Relaxed structures: In2Ga2Al3N7

In In2Ga2Al3N7, one Al atom in 6 (site 3 of 3) was replaced by B, Mg or Ge. All runs used one cell of 28 atoms, in which the atoms and the lattice relaxed.

In2Ga2Al3N7 (Cm), relaxed in r2SCAN:
{"group": "Cm", "cell": {"a": 23.189, "b": 3.227, "c": 4.584, "beta": 101.36}, "sites": [["Al", "2a", 0.07, 0.5, 0.5779], ["Al", "2a", 0.1385, 0, 0.1419], ["Al", "2a", 0.2846, 0, 0.2774], ["Ga", "2a", 0.0047, 0, 0.0103], ["Ga", "2a", 0.4328, 0, 0.4344], ["In", "2a", 0.2098, 0.5, 0.7092], ["In", "2a", 0.3597, 0.5, 0.8585], ["N", "2a", 0.0024, 0.5, 0.7578], ["N", "2a", 0.0738, 0, 0.346], ["N", "2a", 0.133, 0.5, 0.9095], ["N", "2a", 0.2121, 0, 0.409], ["N", "2a", 0.2847, 0.5, 0.0626], ["N", "2a", 0.3567, 0, 0.5561], ["N", "2a", 0.4371, 0.5, 0.1994]]}

In2Ga2Al3N7 (Cm), relaxed in PBEsol:
{"group": "Cm", "cell": {"a": 23.191, "b": 3.229, "c": 4.579, "beta": 101.35}, "sites": [["Al", "2a", 0.07, 0.5, 0.577], ["Al", "2a", 0.1386, 0, 0.1418], ["Al", "2a", 0.2847, 0, 0.278], ["Ga", "2a", 0.0046, 0, 0.0095], ["Ga", "2a", 0.4328, 0, 0.4343], ["In", "2a", 0.2098, 0.5, 0.7095], ["In", "2a", 0.3596, 0.5, 0.8588], ["N", "2a", 0.0023, 0.5, 0.7579], ["N", "2a", 0.0736, 0, 0.3453], ["N", "2a", 0.1332, 0.5, 0.9092], ["N", "2a", 0.2122, 0, 0.4103], ["N", "2a", 0.2847, 0.5, 0.0622], ["N", "2a", 0.3569, 0, 0.5572], ["N", "2a", 0.437, 0.5, 0.1991]]}

In2Ga2Al3N7 (Cm), relaxed in r2SCAN+D3(BJ)-ATM:
{"group": "Cm", "cell": {"a": 23.14, "b": 3.219, "c": 4.574, "beta": 101.35}, "sites": [["Al", "2a", 0.07, 0.5, 0.5778], ["Al", "2a", 0.1385, 0, 0.1419], ["Al", "2a", 0.2846, 0, 0.2774], ["Ga", "2a", 0.0047, 0, 0.0102], ["Ga", "2a", 0.4328, 0, 0.4345], ["In", "2a", 0.2097, 0.5, 0.7093], ["In", "2a", 0.3597, 0.5, 0.8587], ["N", "2a", 0.0024, 0.5, 0.7578], ["N", "2a", 0.0738, 0, 0.3461], ["N", "2a", 0.133, 0.5, 0.9096], ["N", "2a", 0.2121, 0, 0.4089], ["N", "2a", 0.2847, 0.5, 0.0625], ["N", "2a", 0.3567, 0, 0.5559], ["N", "2a", 0.4372, 0.5, 0.1994]]}

B substituting for Al (site 3 of 3) in In2Ga2Al3N7 (Cm), 1 in 6, relaxed in r2SCAN:
28
Lattice="-0.8912 -3.2045 4.4122 0.8905 -3.1978 -4.4076 11.5284 1.6019 0.0331" pbc="T T T"
In 4.006 -3.203 -3.756
In 7.43 -3.199 -3.081
N 3.805 -1.592 -2.412
Ga 1.825 -4.802 -1.9
Ga 1.93 -1.596 -1.906
N 7.035 -1.588 -1.746
N 10.16 -1.742 -1.631
Al 5.201 -4.804 -1.189
Al 5.233 -1.594 -1.187
N 1.585 -3.182 -0.852
Al 8.531 -1.627 -0.61
N 5.012 -3.198 -0.244
N 5.056 0.002 -0.211
Ga 11.362 -1.617 -0.037
N 8.39 -3.202 0.419
N 8.56 0.001 0.523
In 3.088 -3.198 0.641
N 11.263 -3.199 1.099
N 11.035 0 1.147
In 6.446 -3.203 1.303
B 9.557 0.015 1.763
Al 9.551 -3.202 1.869
N 2.84 -1.606 2.008
N 6.124 -1.611 2.661
N 9.265 -1.475 2.791
N 0.708 -3.218 3.571
Al 7.631 -1.58 3.797
Ga 10.475 -1.586 4.374

B substituting for Al (site 3 of 3) in In2Ga2Al3N7 (Cm), 1 in 6, relaxed in PBEsol:
28
Lattice="-0.8877 -3.199 4.3983 0.8882 -3.1983 -4.3977 11.5361 1.5985 0.0433" pbc="T T T"
In 4.007 -3.202 -3.749
N 3.802 -1.594 -2.407
Ga 1.824 -4.8 -1.9
Ga 1.931 -1.597 -1.9
N 7.041 -1.591 -1.742
N 10.171 -1.762 -1.624
Al 5.204 -4.802 -1.191
Al 5.236 -1.595 -1.185
N 1.586 -3.182 -0.849
Al 8.539 -1.625 -0.602
N 5.014 -3.198 -0.239
N 5.061 -0.001 -0.204
Ga 11.368 -1.616 -0.025
N 8.393 -3.2 0.428
N 8.575 -0.001 0.533
In 3.091 -3.195 0.636
N 11.273 -3.198 1.107
N 11.037 -0.002 1.154
In 6.45 -3.2 1.3
In 6.551 0 1.321
B 9.561 -0.001 1.794
Al 9.559 -3.201 1.877
N 2.838 -1.604 2.001
N 6.133 -1.608 2.654
N 9.282 -1.44 2.775
N 0.711 -3.214 3.563
Al 7.643 -1.576 3.793
Ga 10.484 -1.585 4.376

B substituting for Al (site 3 of 3) in In2Ga2Al3N7 (Cm), 1 in 6, relaxed in r2SCAN+D3(BJ)-ATM:
28
Lattice="-0.8884 -3.1951 4.3993 0.8883 -3.1912 -4.3966 11.5083 1.5969 0.036" pbc="T T T"
In 3.998 -3.196 -3.747
In 7.419 -3.192 -3.074
N 3.797 -1.589 -2.404
Ga 1.822 -4.791 -1.897
Ga 1.926 -1.593 -1.901
N 7.023 -1.586 -1.74
N 10.142 -1.739 -1.624
Al 5.192 -4.793 -1.187
Al 5.224 -1.591 -1.183
N 1.582 -3.175 -0.85
Al 8.517 -1.622 -0.607
N 5.004 -3.191 -0.242
N 5.048 0.001 -0.208
Ga 11.342 -1.613 -0.035
N 8.377 -3.194 0.42
N 8.547 0 0.522
In 3.083 -3.19 0.637
N 11.243 -3.192 1.098
N 11.016 -0.001 1.146
In 6.436 -3.195 1.299
B 9.54 0.008 1.766
Al 9.536 -3.194 1.867
N 2.835 -1.602 2.004
N 6.115 -1.606 2.656
N 9.251 -1.464 2.781
N 0.706 -3.21 3.561
Al 7.62 -1.575 3.789
Ga 10.457 -1.582 4.365

Mg substituting for Al (site 3 of 3) in In2Ga2Al3N7 (Cm), 1 in 6, spin-polarized, relaxed in r2SCAN:
28
Lattice="-0.9212 -3.2353 4.549 0.9201 -3.2346 -4.5487 11.6197 1.6194 -0.0242" pbc="T T T"
N 3.835 -1.619 -2.549
Ga 1.953 -1.618 -1.989
N 7.042 -1.624 -1.89
N 10.201 -1.502 -1.499
Al 5.269 -4.849 -1.268
Al 5.25 -1.619 -1.275
N 1.667 -3.244 -0.924
Al 8.505 -1.598 -0.65
N 5.059 -3.234 -0.293
N 5.039 0.001 -0.31
Ga 11.53 -1.603 -0.076
N 8.332 0.002 0.335
N 8.432 -3.233 0.398
In 3.134 -3.235 0.633
In 3.126 0.001 0.629
N 11.34 -3.233 1.074
N -0.123 -1.618 1.057
In 6.48 -3.233 1.316
In 6.459 0 1.303
Al 9.595 -3.233 1.911
Mg 9.619 0.001 1.916
N 2.958 -1.615 2.001
Ga 1.078 -1.617 2.553
N 6.134 -1.609 2.661
N 9.283 -1.729 3.05
N 0.742 -3.225 3.62
Al 7.591 -1.634 3.901
Ga 10.609 -1.629 4.473

Mg substituting for Al (site 3 of 3) in In2Ga2Al3N7 (Cm), 1 in 6, spin-polarized, relaxed in PBEsol:
28
Lattice="-0.9208 -3.2395 4.5403 0.92 -3.2389 -4.5401 11.6169 1.6212 -0.0241" pbc="T T T"
N 3.832 -1.62 -2.549
Ga 1.952 -1.62 -1.983
N 7.041 -1.626 -1.893
N 10.203 -1.512 -1.497
Al 5.268 -4.855 -1.267
Al 5.249 -1.622 -1.274
N 1.669 -3.249 -0.92
Al 8.508 -1.604 -0.651
N 5.058 -3.238 -0.29
N 5.036 0.001 -0.308
Ga 11.526 -1.607 -0.073
N 8.322 0.002 0.332
N 8.427 -3.237 0.399
In 3.134 -3.239 0.632
In 3.127 0.002 0.627
N 11.34 -3.239 1.072
N -0.126 -1.621 1.054
In 6.481 -3.238 1.314
In 6.456 0 1.3
Al 9.592 -3.238 1.918
Mg 9.614 0 1.92
N 2.954 -1.617 1.991
Ga 1.075 -1.62 2.549
N 6.134 -1.611 2.649
N 9.286 -1.725 3.044
N 0.745 -3.23 3.616
Al 7.593 -1.633 3.892
Ga 10.605 -1.631 4.469

Mg substituting for Al (site 3 of 3) in In2Ga2Al3N7 (Cm), 1 in 6, spin-polarized, relaxed in r2SCAN+D3(BJ)-ATM:
28
Lattice="-0.9187 -3.2275 4.5362 0.9172 -3.2277 -4.5367 11.5977 1.6165 -0.0216" pbc="T T T"
N 3.826 -1.616 -2.541
Ga 1.948 -1.614 -1.984
N 7.028 -1.62 -1.884
N 10.182 -1.498 -1.494
Al 5.259 -4.838 -1.264
Al 5.239 -1.615 -1.271
N 1.662 -3.236 -0.921
Al 8.489 -1.594 -0.647
N 5.049 -3.226 -0.291
N 5.028 0 -0.307
Ga 11.507 -1.599 -0.073
N 8.318 0.002 0.338
N 8.416 -3.225 0.398
In 3.127 -3.227 0.631
In 3.119 0 0.627
N 11.319 -3.225 1.072
N -0.122 -1.613 1.055
In 6.469 -3.226 1.313
In 6.447 0 1.299
Al 9.577 -3.225 1.906
Mg 9.603 0.003 1.913
N 2.953 -1.611 1.997
Ga 1.077 -1.612 2.546
N 6.124 -1.605 2.656
N 9.266 -1.724 3.042
N 0.739 -3.217 3.61
Al 7.577 -1.629 3.893
Ga 10.589 -1.622 4.463

Ge substituting for Al (site 3 of 3) in In2Ga2Al3N7 (Cm), 1 in 6, relaxed in r2SCAN:
28
Lattice="-0.9086 -3.2367 4.5174 0.9067 -3.2373 -4.5183 11.6696 1.6218 0.0197" pbc="T T T"
In 4.057 -3.236 -3.87
In 7.371 -3.235 -3.196
N 3.847 -1.618 -2.5
Ga 1.997 -4.855 -1.924
Ga 1.983 -1.618 -1.947
N 7.092 -1.613 -1.824
N 10.257 -1.626 -1.56
Al 5.271 -4.854 -1.237
Al 5.269 -1.618 -1.238
N 1.634 -3.233 -0.898
Al 8.535 -4.827 -0.636
Al 8.536 -1.642 -0.635
N 5.082 -3.236 -0.281
N 5.077 0.001 -0.284
Ga 11.592 -4.829 -0.023
Ga 11.595 -1.639 -0.022
N 8.499 -3.235 0.418
N 8.511 0.002 0.416
In 3.156 -3.236 0.649
N 11.392 -3.234 1.119
N 11.383 0.004 1.119
In 6.49 -3.235 1.318
Al 9.661 -3.234 1.887
Ge 9.655 0.003 1.909
N 2.94 -1.618 2.018
N 6.185 -1.621 2.693
N 9.349 -1.604 2.957
N 0.723 -3.24 3.618

Ge substituting for Al (site 3 of 3) in In2Ga2Al3N7 (Cm), 1 in 6, relaxed in PBEsol:
28
Lattice="-0.908 -3.2379 4.5124 0.9062 -3.2391 -4.5136 11.66 1.6224 0.0193" pbc="T T T"
In 4.055 -3.238 -3.867
In 7.368 -3.236 -3.195
N 3.843 -1.619 -2.503
Ga 1.995 -4.857 -1.922
Ga 1.981 -1.619 -1.945
N 7.084 -1.613 -1.831
N 10.251 -1.627 -1.553
Al 5.265 -4.856 -1.239
Al 5.264 -1.619 -1.24
N 1.638 -3.235 -0.894
Al 8.527 -4.83 -0.635
Al 8.528 -1.643 -0.635
N 5.077 -3.238 -0.278
N 5.072 0.001 -0.281
Ga 11.582 -4.831 -0.021
Ga 11.584 -1.639 -0.02
N 8.487 -3.236 0.419
N 8.497 0.002 0.416
In 3.154 -3.238 0.647
N 11.387 -3.235 1.118
N 11.379 0.004 1.117
In 6.488 -3.236 1.314
Al 9.653 -3.236 1.891
Ge 9.648 0.003 1.911
N 2.935 -1.618 2.009
N 6.177 -1.621 2.681
N 9.344 -1.605 2.958
N 0.728 -3.242 3.616

Ge substituting for Al (site 3 of 3) in In2Ga2Al3N7 (Cm), 1 in 6, relaxed in r2SCAN+D3(BJ)-ATM:
28
Lattice="-0.9068 -3.2288 4.5064 0.9047 -3.2294 -4.5073 11.6444 1.6183 0.0196" pbc="T T T"
In 4.048 -3.228 -3.863
In 7.357 -3.227 -3.19
N 3.839 -1.614 -2.494
Ga 1.992 -4.843 -1.92
Ga 1.978 -1.614 -1.943
N 7.077 -1.608 -1.819
N 10.235 -1.622 -1.555
Al 5.259 -4.841 -1.235
Al 5.258 -1.614 -1.236
N 1.629 -3.225 -0.896
Al 8.516 -4.815 -0.633
Al 8.518 -1.638 -0.633
N 5.071 -3.228 -0.281
N 5.066 0.001 -0.284
Ga 11.565 -4.816 -0.023
Ga 11.568 -1.634 -0.022
N 8.482 -3.226 0.418
N 8.494 0.003 0.415
In 3.149 -3.228 0.645
N 11.368 -3.225 1.117
N 11.359 0.004 1.116
In 6.478 -3.227 1.313
Al 9.64 -3.226 1.884
Ge 9.635 0.004 1.906
N 2.933 -1.613 2.013
N 6.171 -1.617 2.687
N 9.328 -1.6 2.95
N 0.72 -3.232 3.609
